Relaxed structures: TaW3Si8

A uniaxial stress strained TaW3Si8 along [001]. Positive strain is tensile. The atoms and the rest of the lattice relaxed, so that the only stress is the imposed one.

TaW3Si8 (I4/mmm), +1% uniaxial strain along [001], relaxed in PBE:
{"group": "I4/mmm", "cell": {"a": 4.574, "c": 16.064}, "sites": [["Si", "4e", 0, 0, 0.1677], ["Si", "4e", 0, 0, 0.3326], ["Si", "8g", 0, 0.5, 0.0837], ["Ta", "2b", 0, 0, 0.5], ["W", "2a", 0, 0, 0], ["W", "4d", 0, 0.5, 0.25]]}

TaW3Si8 (I4/mmm), +2% uniaxial strain along [001], relaxed in PBE:
{"group": "I4/mmm", "cell": {"a": 4.566, "c": 16.223}, "sites": [["Si", "4e", 0, 0, 0.1679], ["Si", "4e", 0, 0, 0.3326], ["Si", "8g", 0, 0.5, 0.0837], ["Ta", "2b", 0, 0, 0.5], ["W", "2a", 0, 0, 0], ["W", "4d", 0, 0.5, 0.25]]}

TaW3Si8 (I4/mmm), +3% uniaxial strain along [001], relaxed in PBE:
{"group": "I4/mmm", "cell": {"a": 4.558, "c": 16.382}, "sites": [["Si", "4e", 0, 0, 0.1681], ["Si", "4e", 0, 0, 0.3325], ["Si", "8g", 0, 0.5, 0.0837], ["Ta", "2b", 0, 0, 0.5], ["W", "2a", 0, 0, 0], ["W", "4d", 0, 0.5, 0.25]]}

TaW3Si8 (I4/mmm), +3% uniaxial strain along [001], other dimensions held, relaxed in PBE:
{"group": "I4/mmm", "cell": {"a": 4.583, "c": 16.382}, "sites": [["Si", "4e", 0, 0, 0.1682], ["Si", "4e", 0, 0, 0.3323], ["Si", "8g", 0, 0.5, 0.0836], ["Ta", "2b", 0, 0, 0.5], ["W", "2a", 0, 0, 0], ["W", "4d", 0, 0.5, 0.25]]}
